Computed properties of Ru5Co2Ni5 (C2/m)

This crystal was built from Fe5Co2Ni5 (C2/m) by replacing Fe by Ru.

Method
PBEsol: plane-wave DFT, gave the structure
HSE06: hybrid DFT, at the PBEsol geometry
PET-OMat-S: machine-learned potential, relaxed for itself

Computing times, on virtual CPUs of a shared AMD EPYC server
Method | k-points | One run
PBEsol | 9×9×5 | 2 min on 2 CPUs
r2SCAN | 9×9×5 | 1.8 min on 2 CPUs
HSE06 | 9×9×5 | 3.1 min on 16 CPUs
PET-OMat-S | n/a | under 1 s on 1 CPU
One run is the wall time to compute the 12-atom cell from scratch, at fixed geometry with those k-points, plus any analysis of its bands, orbitals and charges, which differs between methods.

HSE06 tends to make a metal's bands too wide and its moments too large, so a GGA is often nearer to measurement. The density of states is a broadened average over interpolated bands, and can be 20% or more from the value at the Fermi level itself. Bulk Ru5Co2Ni5 was computed with parallel spins. At its relaxed geometry under PBEsol, one antiparallel start ends within 15 meV per magnetic atom, so the true order is left open.

Properties
Property | PBEsol | HSE06 | PET-OMat-S
Formation energy (eV/atom) | 0.114 | n/a | 0.122
Spin moment per atom (μB) | 0.17 | 1.00 | n/a
Volume per atom (Å³) | 11.61 | n/a | 12.03
Bulk modulus (GPa) | n/a | n/a | 218
Density of states within 0.4 eV of E_F (states/eV per atom) | 1.35 | 0.50 | n/a

It has no band gap in PBEsol, and the states at the Fermi level are mainly Ru d, Ni d and Co d. It has none in HSE06 either.

Stability
At 0 K, PET-OMat-S finds no imaginary vibration in a supercell of 48 atoms. In PBEsol it is unstable against its elements.

Structure
data_Ru5Co2Ni5
_symmetry_space_group_name_H-M 'C2/m'
_symmetry_Int_Tables_number 12
_cell_length_a 10.866
_cell_length_b 3.584
_cell_length_c 8.023
_cell_angle_alpha 90
_cell_angle_beta 116.9
_cell_angle_gamma 90
loop_
_atom_site_label
_atom_site_fract_x
_atom_site_fract_y
_atom_site_fract_z
Ru1 0 0 0
Ru2 0.0817 0 0.7448
Ru3 0.2538 0 0.2564
Co1 0.1697 0 0.4964
Ni1 0 0.5 0.5
Ni2 0.6658 0 0.0003
Ni3 0.5851 0 0.2527